Relaxed structures: Hf2VTe6

In Hf2VTe6, one V atom in 4 was replaced by Cr, Fe or In. All runs used one cell of 36 atoms, in which the atoms and the lattice relaxed.

Hf2VTe6 (P-1), spin-polarized, relaxed in rVV10:
{"group": "P-1", "cell": {"a": 3.896, "b": 8.323, "c": 9.097, "alpha": 107.15, "beta": 102.31, "gamma": 90.07}, "sites": [["Hf", "2i", 0.3371, 0.674, 0.6739], ["Te", "2i", 0.164, 0.5861, 0.3268], ["Te", "2i", 0.1646, 0.0723, 0.3306], ["Te", "2i", 0.4951, 0.2381, 0.9887], ["V", "1a", 0, 0, 0]]}

Cr substituting for V in Hf2VTe6 (P-1), 1 in 4, spin-polarized, relaxed in rVV10:
{"group": "P-1", "cell": {"a": 10.355, "b": 10.639, "c": 11.402, "alpha": 78.63, "beta": 74.5, "gamma": 65.97}, "sites": [["Cr", "1a", 0, 0, 0], ["Hf", "2i", 0.0903, 0.5831, 0.583], ["Hf", "2i", 0.158, 0.1658, 0.1662], ["Hf", "2i", 0.3363, 0.3354, 0.3346], ["Hf", "2i", 0.4105, 0.9139, 0.9154], ["Te", "2i", 0.0188, 0.9932, 0.7529], ["Te", "2i", 0.0838, 0.59, 0.3281], ["Te", "2i", 0.0917, 0.5779, 0.8358], ["Te", "2i", 0.1599, 0.1687, 0.9121], ["Te", "2i", 0.1642, 0.1614, 0.4211], ["Te", "2i", 0.2377, 0.7505, 0.9916], ["Te", "2i", 0.2612, 0.7513, 0.496], ["Te", "2i", 0.3337, 0.3392, 0.0792], ["Te", "2i", 0.3389, 0.3292, 0.5882], ["Te", "2i", 0.4136, 0.9171, 0.6603], ["Te", "2i", 0.414, 0.9125, 0.1701], ["Te", "2i", 0.4945, 0.4935, 0.7488], ["V", "1h", 0.5, 0.5, 0.5], ["V", "2i", 0.2629, 0.7374, 0.7384]]}

Fe substituting for V in Hf2VTe6 (P-1), 1 in 4, spin-polarized, relaxed in rVV10:
{"group": "P-1", "cell": {"a": 10.324, "b": 10.611, "c": 11.418, "alpha": 78.66, "beta": 74.39, "gamma": 66.11}, "sites": [["Fe", "1a", 0, 0, 0], ["Hf", "2i", 0.0901, 0.5827, 0.5831], ["Hf", "2i", 0.1595, 0.168, 0.1671], ["Hf", "2i", 0.3377, 0.3358, 0.3351], ["Hf", "2i", 0.4122, 0.914, 0.9147], ["Te", "2i", 0.0184, 0.9925, 0.7592], ["Te", "2i", 0.0846, 0.5907, 0.3284], ["Te", "2i", 0.0904, 0.5763, 0.836], ["Te", "2i", 0.1574, 0.166, 0.9145], ["Te", "2i", 0.1634, 0.1607, 0.4215], ["Te", "2i", 0.2315, 0.756, 0.9903], ["Te", "2i", 0.261, 0.7522, 0.4962], ["Te", "2i", 0.3356, 0.3412, 0.0783], ["Te", "2i", 0.3384, 0.3281, 0.5882], ["Te", "2i", 0.4135, 0.9178, 0.6605], ["Te", "2i", 0.4139, 0.9115, 0.17], ["Te", "2i", 0.4939, 0.4923, 0.7493], ["V", "1h", 0.5, 0.5, 0.5], ["V", "2i", 0.2622, 0.7368, 0.7382]]}

In substituting for V in Hf2VTe6 (P-1), 1 in 4, spin-polarized, relaxed in rVV10:
{"group": "P-1", "cell": {"a": 10.478, "b": 10.755, "c": 11.414, "alpha": 78.16, "beta": 74.82, "gamma": 65.2}, "sites": [["Hf", "2i", 0.0898, 0.582, 0.5823], ["Hf", "2i", 0.1611, 0.1694, 0.167], ["Hf", "2i", 0.3356, 0.3358, 0.3358], ["Hf", "2i", 0.4134, 0.9163, 0.9122], ["In", "1a", 0, 0, 0], ["Te", "2i", 0.0191, 0.9831, 0.737], ["Te", "2i", 0.0807, 0.59, 0.3277], ["Te", "2i", 0.0953, 0.5777, 0.8336], ["Te", "2i", 0.1674, 0.1649, 0.4229], ["Te", "2i", 0.1781, 0.181, 0.9091], ["Te", "2i", 0.2592, 0.7485, 0.4925], ["Te", "2i", 0.2598, 0.7378, 0.9838], ["Te", "2i", 0.3322, 0.3408, 0.082], ["Te", "2i", 0.3418, 0.3309, 0.5883], ["Te", "2i", 0.4112, 0.9133, 0.1696], ["Te", "2i", 0.4123, 0.9145, 0.6585], ["Te", "2i", 0.4999, 0.4913, 0.7468], ["V", "1h", 0.5, 0.5, 0.5], ["V", "2i", 0.2661, 0.7322, 0.7333]]}
